Relaxed structures: HfZr2Ti3N6

In HfZr2Ti3N6, one N atom in 12 (next to 4 Ti and 2 Zr) was replaced by B or C. All runs used one cell of 24 atoms, in which the atoms and the lattice relaxed.

HfZr2Ti3N6 (P2/m), relaxed in r2SCAN:
{"group": "P2/m", "cell": {"a": 5.418, "b": 3.131, "c": 7.668, "beta": 90.16}, "sites": [["Hf", "1d", 0.5, 0, 0], ["N", "1f", 0, 0.5, 0.5], ["N", "1g", 0.5, 0, 0.5], ["N", "2m", 0.1699, 0, 0.8351], ["N", "2n", 0.3371, 0.5, 0.1633], ["Ti", "1b", 0, 0.5, 0], ["Ti", "2n", 0.3318, 0.5, 0.6653], ["Zr", "2m", 0.1658, 0, 0.3328]]}

HfZr2Ti3N6 (P2/m), relaxed in PBEsol:
{"group": "P2/m", "cell": {"a": 5.381, "b": 3.111, "c": 7.615, "beta": 90.16}, "sites": [["Hf", "1d", 0.5, 0, 0], ["N", "1f", 0, 0.5, 0.5], ["N", "1g", 0.5, 0, 0.5], ["N", "2m", 0.1694, 0, 0.8348], ["N", "2n", 0.3365, 0.5, 0.1639], ["Ti", "1b", 0, 0.5, 0], ["Ti", "2n", 0.3322, 0.5, 0.6655], ["Zr", "2m", 0.166, 0, 0.3327]]}

HfZr2Ti3N6 (P2/m), relaxed in HSE06:
{"group": "P2/m", "cell": {"a": 5.392, "b": 3.116, "c": 7.631, "beta": 90.15}, "sites": [["Hf", "1d", 0.5, 0, 0], ["N", "1f", 0, 0.5, 0.5], ["N", "1g", 0.5, 0, 0.5], ["N", "2m", 0.1692, 0, 0.8349], ["N", "2n", 0.3369, 0.5, 0.1642], ["Ti", "1b", 0, 0.5, 0], ["Ti", "2n", 0.3305, 0.5, 0.6649], ["Zr", "2m", 0.1657, 0, 0.3329]]}

B substituting for N (next to 4 Ti and 2 Zr) in HfZr2Ti3N6 (P2/m), 1 in 12, relaxed in r2SCAN:
{"group": "C2/m", "cell": {"a": 10.892, "b": 6.29, "c": 9.433, "beta": 125.24}, "sites": [["B", "2c", 0, 0, 0.5], ["Hf", "4i", 0.2493, 0, 0.999], ["N", "2d", 0, 0.5, 0.5], ["N", "4f", 0.25, 0.25, 0.5], ["N", "4i", 0.1645, 0, 0.159], ["N", "4i", 0.166, 0.5, 0.164], ["N", "8j", 0.0867, 0.2517, 0.8384], ["Ti", "4g", 0, 0.256, 0], ["Ti", "8j", 0.1643, 0.2446, 0.6639], ["Zr", "4i", 0.0836, 0.5, 0.3334], ["Zr", "4i", 0.0851, 0, 0.3292]]}

B substituting for N (next to 4 Ti and 2 Zr) in HfZr2Ti3N6 (P2/m), 1 in 12, relaxed in PBEsol:
{"group": "C2/m", "cell": {"a": 10.816, "b": 6.244, "c": 9.369, "beta": 125.25}, "sites": [["B", "2c", 0, 0, 0.5], ["Hf", "4i", 0.2496, 0, 0.9988], ["N", "2d", 0, 0.5, 0.5], ["N", "4f", 0.25, 0.25, 0.5], ["N", "4i", 0.1648, 0, 0.1597], ["N", "4i", 0.1662, 0.5, 0.1646], ["N", "8j", 0.0862, 0.2514, 0.8375], ["Ti", "4g", 0, 0.2548, 0], ["Ti", "8j", 0.1656, 0.2476, 0.6653], ["Zr", "4i", 0.0836, 0.5, 0.3332], ["Zr", "4i", 0.0852, 0, 0.3287]]}

B substituting for N (next to 4 Ti and 2 Zr) in HfZr2Ti3N6 (P2/m), 1 in 12, relaxed in HSE06:
{"group": "C2/m", "cell": {"a": 10.842, "b": 6.261, "c": 9.388, "beta": 125.26}, "sites": [["B", "2c", 0, 0, 0.5], ["Hf", "4i", 0.2494, 0, 0.9992], ["N", "2d", 0, 0.5, 0.5], ["N", "4f", 0.25, 0.25, 0.5], ["N", "4i", 0.1641, 0, 0.1592], ["N", "4i", 0.166, 0.5, 0.1644], ["N", "8j", 0.0861, 0.2516, 0.8374], ["Ti", "4g", 0, 0.2575, 0], ["Ti", "8j", 0.1641, 0.2437, 0.6634], ["Zr", "4i", 0.0836, 0.5, 0.3329], ["Zr", "4i", 0.0851, 0, 0.329]]}

C substituting for N (next to 4 Ti and 2 Zr) in HfZr2Ti3N6 (P2/m), 1 in 12, relaxed in r2SCAN:
{"group": "C2/m", "cell": {"a": 10.859, "b": 6.276, "c": 9.399, "beta": 125.16}, "sites": [["C", "2c", 0, 0, 0.5], ["Hf", "4i", 0.2493, 0, 0.0002], ["N", "2d", 0, 0.5, 0.5], ["N", "4f", 0.25, 0.25, 0.5], ["N", "4i", 0.1655, 0, 0.1615], ["N", "4i", 0.1668, 0.5, 0.1646], ["N", "8j", 0.0866, 0.2508, 0.8376], ["Ti", "4g", 0, 0.2569, 0], ["Ti", "8j", 0.1623, 0.239, 0.6622], ["Zr", "4i", 0.0833, 0.5, 0.3334], ["Zr", "4i", 0.0842, 0, 0.3308]]}

C substituting for N (next to 4 Ti and 2 Zr) in HfZr2Ti3N6 (P2/m), 1 in 12, relaxed in PBEsol:
{"group": "C2/m", "cell": {"a": 10.784, "b": 6.231, "c": 9.336, "beta": 125.18}, "sites": [["C", "2c", 0, 0, 0.5], ["Hf", "4i", 0.2496, 0, 0.9999], ["N", "2d", 0, 0.5, 0.5], ["N", "4f", 0.25, 0.25, 0.5], ["N", "4i", 0.1659, 0, 0.1621], ["N", "4i", 0.167, 0.5, 0.1651], ["N", "8j", 0.0861, 0.2506, 0.8369], ["Ti", "4g", 0, 0.2555, 0], ["Ti", "8j", 0.1632, 0.2418, 0.6631], ["Zr", "4i", 0.0833, 0.5, 0.3331], ["Zr", "4i", 0.0842, 0, 0.3307]]}

C substituting for N (next to 4 Ti and 2 Zr) in HfZr2Ti3N6 (P2/m), 1 in 12, relaxed in HSE06:
{"group": "C2/m", "cell": {"a": 10.812, "b": 6.246, "c": 9.355, "beta": 125.17}, "sites": [["C", "2c", 0, 0, 0.5], ["Hf", "4i", 0.2494, 0, 0.0001], ["N", "2d", 0, 0.5, 0.5], ["N", "4f", 0.25, 0.25, 0.5], ["N", "4i", 0.1646, 0, 0.1611], ["N", "4i", 0.1665, 0.5, 0.1647], ["N", "8j", 0.0859, 0.2508, 0.8368], ["Ti", "4g", 0, 0.2576, 0], ["Ti", "8j", 0.1609, 0.237, 0.6609], ["Zr", "4i", 0.0834, 0.5, 0.3329], ["Zr", "4i", 0.0841, 0, 0.3307]]}
